Relaxed structures: WMoN2

Biaxial strain was applied to WMoN2 in the (0001) plane. Positive strain is tensile. The atoms and the rest of the lattice relaxed, so that the only stress is the imposed one.

WMoN2 (P-3m1), -1% biaxial strain in the (0001) plane, relaxed in PBEsol (VASP):
{"group": "P-3m1", "cell": {"a": 2.803, "c": 5.733}, "sites": [["Mo", "1a", 0, 0, 0], ["N", "2d", "1/3", "2/3", 0.7492], ["W", "1b", 0, 0, 0.5]]}

WMoN2 (P-3m1), -0.5% biaxial strain in the (0001) plane, relaxed in PBEsol (VASP):
{"group": "P-3m1", "cell": {"a": 2.817, "c": 5.715}, "sites": [["Mo", "1a", 0, 0, 0], ["N", "2d", "1/3", "2/3", 0.7491], ["W", "1b", 0, 0, 0.5]]}

WMoN2 (P-3m1), +0.5% biaxial strain in the (0001) plane, relaxed in PBEsol (VASP):
{"group": "P-3m1", "cell": {"a": 2.846, "c": 5.678}, "sites": [["Mo", "1a", 0, 0, 0], ["N", "2d", "1/3", "2/3", 0.7487], ["W", "1b", 0, 0, 0.5]]}

WMoN2 (P-3m1), +1% biaxial strain in the (0001) plane, relaxed in PBEsol (VASP):
{"group": "P-3m1", "cell": {"a": 2.86, "c": 5.66}, "sites": [["Mo", "1a", 0, 0, 0], ["N", "2d", "1/3", "2/3", 0.7486], ["W", "1b", 0, 0, 0.5]]}

WMoN2 (P-3m1), +1% biaxial strain in the (0001) plane, other dimensions held, relaxed in PBEsol (VASP):
{"group": "P-3m1", "cell": {"a": 2.86, "c": 5.696}, "sites": [["Mo", "1a", 0, 0, 0], ["N", "2d", "1/3", "2/3", 0.7485], ["W", "1b", 0, 0, 0.5]]}
